Relaxed structures: Al2AsSb

One point defect at a time was put into strained Al2AsSb: Al vacancy (next to 3 As and 1 Sb); Al vacancy (next to 1 As and 3 Sb). The perfect cell has 52 atoms. Its lattice was held, and the atoms relaxed.

Al2AsSb (R3m), under +1.5% of biaxial strain in the (0001) plane ({111} on the underlying cubic axes), relaxed in LDA (VASP):
{"group": "R3m", "cell": {"a": 4.225, "c": 20.271}, "sites": [["Al", "3a", 0, 0, 0.505], ["Al", "3a", 0, 0, 0.9942], ["As", "3a", 0, 0, 0.626], ["Sb", "3a", 0, 0, 0.1248]]}

A neutral Al vacancy (next to 3 As and 1 Sb) in Al2AsSb (R3m), under +1.5% of biaxial strain in the (0001) plane ({111} on the underlying cubic axes), 52-atom cell, relaxed in LDA (VASP):
{"group": "R3", "cell": {"a": 15.232, "c": 20.271}, "sites": [["Al", "3a", 0, 0, 0.5058], ["Al", "9b", 0.021, 0.4358, 0.6583], ["Al", "9b", 0.0257, 0.4364, 0.1739], ["Al", "9b", 0.0506, 0.8724, 0.3255], ["Al", "9b", 0.0512, 0.874, 0.8479], ["Al", "9b", 0.097, 0.7405, 0.6623], ["Al", "9b", 0.1033, 0.7436, 0.1724], ["Al", "9b", 0.1693, 0.0469, 0.1632], ["Al", "9b", 0.1785, 0.0482, 0.663], ["As", "3a", 0, 0, 0.6273], ["As", "9b", 0.0245, 0.4368, 0.2948], ["As", "9b", 0.0523, 0.8695, 0.9681], ["As", "9b", 0.107, 0.747, 0.2934], ["As", "9b", 0.1741, 0.0487, 0.2859], ["Sb", "3a", 0, 0, 0.089], ["Sb", "9b", 0.0234, 0.4345, 0.7898], ["Sb", "9b", 0.0516, 0.8725, 0.457], ["Sb", "9b", 0.1029, 0.7452, 0.7942], ["Sb", "9b", 0.1783, 0.0516, 0.7949]]}

A neutral Al vacancy (next to 1 As and 3 Sb) in Al2AsSb (R3m), under +1.5% of biaxial strain in the (0001) plane ({111} on the underlying cubic axes), 52-atom cell, relaxed in LDA (VASP):
{"group": "R3", "cell": {"a": 15.232, "c": 20.271}, "sites": [["Al", "3a", 0, 0, 0.532], ["Al", "9b", 0.0256, 0.4341, 0.1987], ["Al", "9b", 0.0347, 0.4468, 0.7095], ["Al", "9b", 0.0507, 0.8725, 0.8689], ["Al", "9b", 0.0546, 0.8741, 0.3768], ["Al", "9b", 0.1009, 0.7431, 0.1988], ["Al", "9b", 0.1106, 0.7434, 0.7105], ["Al", "9b", 0.1725, 0.0494, 0.1979], ["Al", "9b", 0.1808, 0.0544, 0.7103], ["As", "3a", 0, 0, 0.1531], ["As", "9b", 0.0277, 0.4384, 0.8308], ["As", "9b", 0.0522, 0.872, 0.4979], ["As", "9b", 0.1045, 0.7452, 0.8319], ["As", "9b", 0.1796, 0.0512, 0.8311], ["Sb", "3a", 0, 0, 0.663], ["Sb", "9b", 0.0249, 0.4323, 0.3299], ["Sb", "9b", 0.0402, 0.893, 0.0004], ["Sb", "9b", 0.0965, 0.7383, 0.33], ["Sb", "9b", 0.1829, 0.0557, 0.3294]]}
